Computed properties of Ti2TaN3 (I4/mmm)

Ti2TaN3 was modelled from Ti2NbN3 (I4/mmm; itself made from TiN by substitution) by replacing Nb by Ta.

Method
VASP relaxed the cell in r2SCAN, with PBE PAW potentials (N, Ti_sv, Ta_pv), a 520 eV cutoff, Gaussian smearing of 0.1 eV. A copy was also relaxed with PBEsol (VASP).

Computing times, on virtual CPUs of a shared Intel Xeon server
Method | k-points | One run
r2SCAN (VASP) | 12×12×12 | 4.2 min on 1 CPU
PBEsol (VASP) | 12×12×12 | 1.8 min on 1 CPU
LAK (VASP) | 12×12×12 | 4.9 min on 1 CPU
One run is the wall time to compute the 6-atom cell from scratch, at fixed geometry with those k-points, plus any analysis of its bands, orbitals and charges, which differs between methods.

The thermal expansion is from quasi-harmonic theory to first order, for the perfect crystal. Against 74 measured crystals, r2SCAN's mean coefficient was typically 10% off, and one time in ten 30% or more. PBEsol's was no worse, at 9% and 21%. The phonons were computed in supercells, with k-meshes of their own and a smearing of 0.3 eV. The heat capacity is that of harmonic phonons and any free electrons at the static lattice, with the work of expansion. Against 65 measured crystals, the heat capacity in r2SCAN or PBEsol was typically 1.5% off, and one time in ten 5% or more.

Structure
{"space_group": "I4/mmm (No. 139)", "abc_angstrom": [3.047, 3.047, 12.881], "angles": [90, 90, 90], "sites": [["N", "4e", 0, 0, 0.1673], ["N", "2b", 0, 0, 0.5], ["Ti", "4e", 0, 0, 0.3288], ["Ta", "2a", 0, 0, 0]]}

Stability
At 0 K, r2SCAN finds no imaginary vibration at the zone centre, though the machine-learned potential PET-OMAD-S finds it unstable, with imaginary vibration at the zone centre (down to 68i cm⁻¹).

Properties
Method | Formation energy (eV/atom) | Volume per atom (Å³) | Mean linear thermal expansion coefficient at 300 K (10⁻⁶/K) | Heat capacity at constant pressure at 300 K (J/(K·mol of atoms))
r2SCAN | −1.669 | 9.97 | 7.59 | 19.8
PBEsol | −1.683 | 9.76 | 6.94 | 19.5

It has no band gap in r2SCAN, and the states at the Fermi level are mainly Ti d and Ta d.